Tetragonal CaLa3In4 from first principles

CaLa3In4 was derived from CaIn (I4/mmm) by replacing 75% of the Ca by La in an ordered pattern.

PBEsol: plane-wave DFT (VASP), gave the structure
PET-OMat-S: machine-learned potential, relaxed for itself

Computing times, on virtual CPUs of a shared server
Method | k-points | One run
PBEsol (VASP) | 7×7×7 | 6.1 min on 2 CPUs
PET-OMat-S | n/a | 1.1 s on 1 CPU
One run is the wall time to compute the 8-atom cell from scratch, at fixed geometry with those k-points, plus any analysis of its bands, orbitals and charges, which differs between methods.

The density of states is a broadened average over interpolated bands, and can be 20% or more from the value at the Fermi level itself.

Tetragonal, I4mm (No. 107), with a = 7.176 Å, c = 8.921 Å
La 4b (0, 1/2, 0.258), 2a (0, 0, 0.697)
Ca 2a (0, 0, 0.287)
In 8c (0.214, 0.214, 0.000)

Property | Method and value
Formation energy (eV/atom) | PBEsol gives −0.539, PET-OMat-S gives −0.529
Volume per atom (Å³) | PBEsol gives 28.71, PET-OMat-S gives 30.41
Bulk modulus (GPa) | PET-OMat-S gives 43
Density of states within 0.4 eV of E_F (states/eV per atom) | PBEsol gives 0.82

It has no band gap in PBEsol, and the states at the Fermi level are mainly La d and In p.

At 0 K, PET-OMat-S finds no imaginary vibration in a supercell of 64 atoms. Its PBEsol energy of mixing from CaIn and LaIn in the I4/mmm structure is −3 meV/atom.